Relaxed structures: Sr2CaRuO6

In Sr2CaRuO6, one Ru atom in 4 was replaced by Ir or Bi. All runs used one cell of 40 atoms, in which the atoms and the lattice relaxed.

Sr2CaRuO6 (P21/c), spin-polarized, relaxed in r2SCAN:
{"group": "P2_1/c", "cell": {"a": 5.735, "b": 5.834, "c": 9.931, "beta": 124.9}, "sites": [["Ca", "2a", 0, 0, 0], ["O", "4e", 0.1955, 0.0218, 0.2723], ["O", "4e", 0.2714, 0.6899, 0.0394], ["O", "4e", 0.3583, 0.2322, 0.0434], ["Ru", "2d", 0.5, 0, 0.5], ["Sr", "4e", 0.2591, 0.0437, 0.7494]]}

Sr2CaRuO6 (P21/c), spin-polarized, relaxed in PBEsol:
{"group": "P2_1/c", "cell": {"a": 5.69, "b": 5.814, "c": 9.86, "beta": 124.81}, "sites": [["Ca", "2a", 0, 0, 0], ["O", "4e", 0.192, 0.0238, 0.272], ["O", "4e", 0.2707, 0.6891, 0.0403], ["O", "4e", 0.3609, 0.2308, 0.0457], ["Ru", "2d", 0.5, 0, 0.5], ["Sr", "4e", 0.2601, 0.0464, 0.7494]]}

Ir substituting for Ru in Sr2CaRuO6 (P21/c), 1 in 4, spin-polarized, relaxed in r2SCAN:
{"group": "P-1", "cell": {"a": 8.183, "b": 8.195, "c": 9.941, "alpha": 113.66, "beta": 113.63, "gamma": 91.0}, "sites": [["Ca", "1a", 0, 0, 0], ["Ca", "1e", 0.5, 0.5, 0], ["Ca", "2i", 0.2508, 0.7505, 0.5019], ["Ir", "1d", 0.5, 0, 0], ["O", "2i", 0.045, 0.3124, 0.5428], ["O", "2i", 0.0622, 0.2936, 0.0412], ["O", "2i", 0.0859, 0.1088, 0.272], ["O", "2i", 0.1413, 0.6604, 0.2288], ["O", "2i", 0.21, 0.5204, 0.9614], ["O", "2i", 0.2312, 0.04, 0.539], ["O", "2i", 0.2696, 0.4596, 0.461], ["O", "2i", 0.2922, 0.9816, 0.0417], ["O", "2i", 0.357, 0.833, 0.7732], ["O", "2i", 0.4134, 0.3905, 0.7276], ["O", "2i", 0.4346, 0.2032, 0.9538], ["O", "2i", 0.4545, 0.1867, 0.4557], ["Ru", "1c", 0, 0.5, 0], ["Ru", "2i", 0.2499, 0.2495, 0.4997], ["Sr", "2i", 0.0943, 0.6392, 0.7493], ["Sr", "2i", 0.1058, 0.1521, 0.7478], ["Sr", "2i", 0.3915, 0.3516, 0.2516], ["Sr", "2i", 0.4005, 0.8562, 0.2513]]}

Ir substituting for Ru in Sr2CaRuO6 (P21/c), 1 in 4, spin-polarized, relaxed in PBEsol (doubtful):
{"group": "P-1", "cell": {"a": 8.14, "b": 8.141, "c": 9.868, "alpha": 113.55, "beta": 113.56, "gamma": 91.18}, "sites": [["Ca", "1a", 0, 0, 0], ["Ca", "1e", 0.5, 0.5, 0], ["Ca", "2i", 0.2499, 0.7499, 0.5006], ["Ir", "1d", 0.5, 0, 0], ["O", "2i", 0.0462, 0.3144, 0.5459], ["O", "2i", 0.0639, 0.2951, 0.0447], ["O", "2i", 0.0845, 0.1079, 0.2718], ["O", "2i", 0.1416, 0.6638, 0.2278], ["O", "2i", 0.2097, 0.5198, 0.9604], ["O", "2i", 0.2298, 0.04, 0.539], ["O", "2i", 0.2697, 0.4589, 0.4597], ["O", "2i", 0.2898, 0.9804, 0.0409], ["O", "2i", 0.3563, 0.8327, 0.7706], ["O", "2i", 0.4156, 0.3916, 0.7281], ["O", "2i", 0.4349, 0.2051, 0.9537], ["O", "2i", 0.4548, 0.1859, 0.4553], ["Ru", "1c", 0, 0.5, 0], ["Ru", "2i", 0.2501, 0.2497, 0.5], ["Sr", "2i", 0.0958, 0.6421, 0.7509], ["Sr", "2i", 0.1068, 0.1528, 0.749], ["Sr", "2i", 0.3924, 0.3481, 0.2506], ["Sr", "2i", 0.4026, 0.8568, 0.2504]]}

Bi substituting for Ru in Sr2CaRuO6 (P21/c), 1 in 4, spin-polarized, relaxed in r2SCAN:
{"group": "P-1", "cell": {"a": 8.242, "b": 8.263, "c": 10.011, "alpha": 113.58, "beta": 113.56, "gamma": 91.29}, "sites": [["Bi", "1d", 0.5, 0, 0], ["Ca", "1a", 0, 0, 0], ["Ca", "1e", 0.5, 0.5, 0], ["Ca", "2i", 0.25, 0.7492, 0.502], ["O", "2i", 0.0496, 0.3125, 0.5459], ["O", "2i", 0.0617, 0.2978, 0.0399], ["O", "2i", 0.0865, 0.1129, 0.2759], ["O", "2i", 0.1395, 0.6595, 0.2295], ["O", "2i", 0.2078, 0.5238, 0.9654], ["O", "2i", 0.2297, 0.0393, 0.5348], ["O", "2i", 0.2682, 0.4552, 0.4571], ["O", "2i", 0.2846, 0.9805, 0.0559], ["O", "2i", 0.3448, 0.8062, 0.7595], ["O", "2i", 0.4108, 0.3888, 0.7227], ["O", "2i", 0.4183, 0.2106, 0.9404], ["O", "2i", 0.4536, 0.1884, 0.4578], ["Ru", "1c", 0, 0.5, 0], ["Ru", "2i", 0.2502, 0.2498, 0.4991], ["Sr", "2i", 0.0898, 0.6368, 0.7495], ["Sr", "2i", 0.1018, 0.1509, 0.7428], ["Sr", "2i", 0.3928, 0.3491, 0.2514], ["Sr", "2i", 0.4018, 0.8546, 0.2544]]}

Bi substituting for Ru in Sr2CaRuO6 (P21/c), 1 in 4, spin-polarized, relaxed in PBEsol:
{"group": "P-1", "cell": {"a": 8.211, "b": 8.213, "c": 9.937, "alpha": 113.53, "beta": 113.43, "gamma": 91.54}, "sites": [["Bi", "1c", 0, 0.5, 0], ["Ca", "1a", 0, 0, 0], ["Ca", "1e", 0.5, 0.5, 0], ["Ca", "2i", 0.2504, 0.7498, 0.4966], ["O", "2i", 0.0166, 0.7152, 0.9416], ["O", "2i", 0.0392, 0.2289, 0.5354], ["O", "2i", 0.1115, 0.0841, 0.2753], ["O", "2i", 0.187, 0.4539, 0.4564], ["O", "2i", 0.201, 0.6554, 0.2408], ["O", "2i", 0.2075, 0.4173, 0.9329], ["O", "2i", 0.297, 0.0632, 0.0415], ["O", "2i", 0.3137, 0.0502, 0.5483], ["O", "2i", 0.3404, 0.861, 0.7709], ["O", "2i", 0.3898, 0.4141, 0.7236], ["O", "2i", 0.4548, 0.2688, 0.4568], ["O", "2i", 0.4752, 0.7911, 0.0349], ["Ru", "1d", 0.5, 0, 0], ["Ru", "2i", 0.2497, 0.2506, 0.4997], ["Sr", "2i", 0.1467, 0.5982, 0.7466], ["Sr", "2i", 0.1529, 0.1011, 0.7436], ["Sr", "2i", 0.3475, 0.3919, 0.2513], ["Sr", "2i", 0.3626, 0.9121, 0.2492]]}
